Relaxed structures: Ge3Si7

In Ge3Si7, one Ge atom in 9 (site 1 of 3) was replaced by Al, Sb or Bi. All runs used one cell of 30 atoms, in which the atoms and the lattice relaxed.

Ge3Si7 (Cm), relaxed in PBE (GPAW):
{"group": "Cm", "cell": {"a": 13.028, "b": 3.927, "c": 9.622, "beta": 119.49}, "sites": [["Ge", "2a", 0.1984, 0, 0.5462], ["Ge", "2a", 0.2976, 0.5, 0.9469], ["Ge", "2a", 0.4043, 0, 0.1069], ["Si", "2a", 0.096, 0.5, 0.8975], ["Si", "2a", 0.104, 0.5, 0.1491], ["Si", "2a", 0.2008, 0, 0.2949], ["Si", "2a", 0.3014, 0.5, 0.6979], ["Si", "2a", 0.4008, 0, 0.3569], ["Si", "2a", 0.4976, 0.5, 0.5028], ["Si", "2a", 0.4992, 0.5, 0.7508]]}

Al substituting for Ge (site 1 of 3) in Ge3Si7 (Cm), 1 in 9, relaxed in PBE (GPAW):
30
Lattice="-6.5354 -5.8773 -0.0157 -6.5354 5.8773 -0.0157 4.7328 0 -8.3904" pbc="T T T"
Ge -3.559 -3.909 -7.49
Ge -3.559 -0.01 -7.49
Ge -3.534 3.918 -7.509
Si -1.147 -3.905 -7.167
Si -1.147 -0.013 -7.167
Si -1.138 3.918 -7.149
Si -0.556 -1.959 -5.944
Si -7.118 0.015 -5.947
Si -0.582 1.944 -5.932
Si -4.814 -3.912 -5.404
Si -4.814 -0.006 -5.404
Si -4.787 3.918 -5.429
Si -4.237 -1.959 -4.186
Si 2.324 0 -4.176
Si -4.212 1.959 -4.192
Al -1.813 -1.959 -3.829
Ge -8.334 0.005 -3.826
Ge -1.799 1.954 -3.81
Si -7.71 -1.959 -2.549
Si -1.147 0.003 -2.528
Si -7.682 1.956 -2.544
Si -5.364 -5.865 -2.104
Si -5.384 -1.959 -2.109
Si -5.364 1.946 -2.104
Si -4.776 -3.915 -0.881
Si -4.776 -0.003 -0.881
Si -4.803 3.918 -0.88
Ge -8.95 -1.959 -0.47
Ge -2.384 0.008 -0.451
Ge -8.919 1.951 -0.467

Sb substituting for Ge (site 1 of 3) in Ge3Si7 (Cm), 1 in 9, relaxed in PBE (GPAW):
30
Lattice="-6.5498 -5.9127 0.0027 -6.5498 5.9127 0.0027 4.767 0 -8.3969" pbc="T T T"
Ge -3.551 -3.923 -7.487
Ge -3.551 -0.018 -7.487
Ge -3.514 3.942 -7.49
Si -1.14 -3.962 -7.171
Si -1.14 0.02 -7.171
Si -1.116 3.942 -7.142
Si -0.467 -1.971 -6.065
Si -7.112 0.004 -5.927
Si -0.562 1.967 -5.929
Si -4.805 -3.963 -5.406
Si -4.805 0.021 -5.406
Si -4.747 3.942 -5.401
Si -4.379 -1.971 -4.189
Si 2.336 0.001 -4.176
Si -4.213 1.97 -4.174
Sb -1.789 -1.971 -3.814
Ge -8.344 -0.026 -3.823
Ge -1.794 1.997 -3.826
Si -7.722 -1.971 -2.525
Si -1.121 0.129 -2.45
Si -7.67 1.842 -2.447
Si -5.401 -1.971 -2.06
Si -11.891 0 -2.082
Si -5.341 1.971 -2.085
Si -4.795 -3.944 -0.865
Si -4.795 0.002 -0.865
Si -4.807 3.942 -0.854
Ge -8.965 -1.971 -0.448
Ge -2.406 0.004 -0.405
Ge -8.956 1.967 -0.403

Bi substituting for Ge (site 1 of 3) in Ge3Si7 (Cm), 1 in 9, relaxed in PBE (GPAW):
30
Lattice="-6.5679 -5.9237 0.0033 -6.5679 5.9237 0.0033 4.7809 0 -8.4239" pbc="T T T"
Ge -3.567 -3.923 -7.499
Ge -3.567 -0.026 -7.499
Ge -3.502 3.949 -7.515
Si -1.145 -3.97 -7.213
Si -1.145 0.021 -7.213
Si -1.106 3.949 -7.164
Si -0.422 -1.975 -6.157
Si -0.572 1.961 -5.95
Si -7.14 0.013 -5.947
Si -4.834 -3.972 -5.421
Si -4.834 0.022 -5.421
Si -4.742 3.949 -5.433
Si -4.471 -1.975 -4.203
Si 2.344 -0.001 -4.192
Si -4.224 1.975 -4.189
Bi -1.797 -1.975 -3.837
Ge -8.366 -0.032 -3.831
Ge -1.798 2.006 -3.834
Si -7.754 -1.975 -2.526
Si -1.106 0.18 -2.42
Si -7.674 1.795 -2.417
Si -5.431 -1.975 -2.056
Si -11.914 0.005 -2.088
Si -5.346 1.97 -2.091
Si -4.797 -3.952 -0.871
Si -4.797 0.003 -0.871
Si -4.823 3.949 -0.858
Ge -8.999 -1.975 -0.446
Ge -2.405 0.008 -0.391
Ge -8.973 1.966 -0.387
